Relaxed structures: BaCaHf2O6

In BaCaHf2O6, every Hf atom was replaced by Mn, Zr, Nb or Sn. Each began in the structure of BaCaHf2O6, and the atoms and the lattice relaxed within its symmetry.

BaCaZr2O6 (P4/mmm), unstable to distortion according to a learned potential, relaxed in PBE:
{"group": "P4/mmm", "cell": {"a": 5.916, "c": 4.179}, "sites": [["Ba", "1c", 0.5, 0.5, 0], ["Ca", "1a", 0, 0, 0], ["O", "2f", 0, 0.5, 0], ["O", "4k", 0.2459, 0.2459, 0.5], ["Zr", "2e", 0, 0.5, 0.5]]}
